Relaxed structures: PbHgSSe

In PbHgSSe, every Hg atom was replaced by Be, Mg, Zn or Cd. Each began in the structure of PbHgSSe, and the atoms and the lattice relaxed within its symmetry.

PbHgSSe (Cm), unstable to distortion according to a learned potential, relaxed in PBEsol (GPAW):
{"group": "Cm", "cell": {"a": 14.178, "b": 4.144, "c": 7.007, "beta": 101.37}, "sites": [["Hg", "2a", 0.0171, 0, 0.9801], ["Hg", "2a", 0.2764, 0, 0.7542], ["Pb", "2a", 0.0128, 0.5, 0.5218], ["Pb", "2a", 0.2673, 0.5, 0.2528], ["S", "2a", 0.1174, 0.5, 0.9009], ["S", "2a", 0.3934, 0.5, 0.6195], ["Se", "2a", 0.1571, 0, 0.4249], ["Se", "2a", 0.3917, 0, 0.0902]]}

PbCdSSe (Cm), relaxed in PBEsol (GPAW):
{"group": "Cm", "cell": {"a": 13.411, "b": 4.081, "c": 7.088, "beta": 100.43}, "sites": [["Cd", "2a", 0.2332, 0.5, 0.245], ["Cd", "2a", 0.4781, 0.5, 0.0175], ["Pb", "2a", 0.2295, 0, 0.7479], ["Pb", "2a", 0.4917, 0, 0.4809], ["S", "2a", 0.1186, 0, 0.3439], ["S", "2a", 0.3601, 0, 0.1146], ["Se", "2a", 0.0979, 0.5, 0.8998], ["Se", "2a", 0.3577, 0.5, 0.6059]]}

PbCdSSe (Cm), held on the lattice of PbHgSSe, relaxed in PBEsol (GPAW):
{"group": "Cm", "cell": {"a": 14.172, "b": 4.144, "c": 7.007, "beta": 101.37}, "sites": [["Cd", "2a", 0.0144, 0, 0.9779], ["Cd", "2a", 0.2913, 0, 0.7327], ["Pb", "2a", 0.0204, 0.5, 0.5223], ["Pb", "2a", 0.2656, 0.5, 0.2412], ["S", "2a", 0.115, 0.5, 0.9087], ["S", "2a", 0.3874, 0.5, 0.6401], ["Se", "2a", 0.15, 0, 0.4222], ["Se", "2a", 0.3892, 0, 0.0991]]}
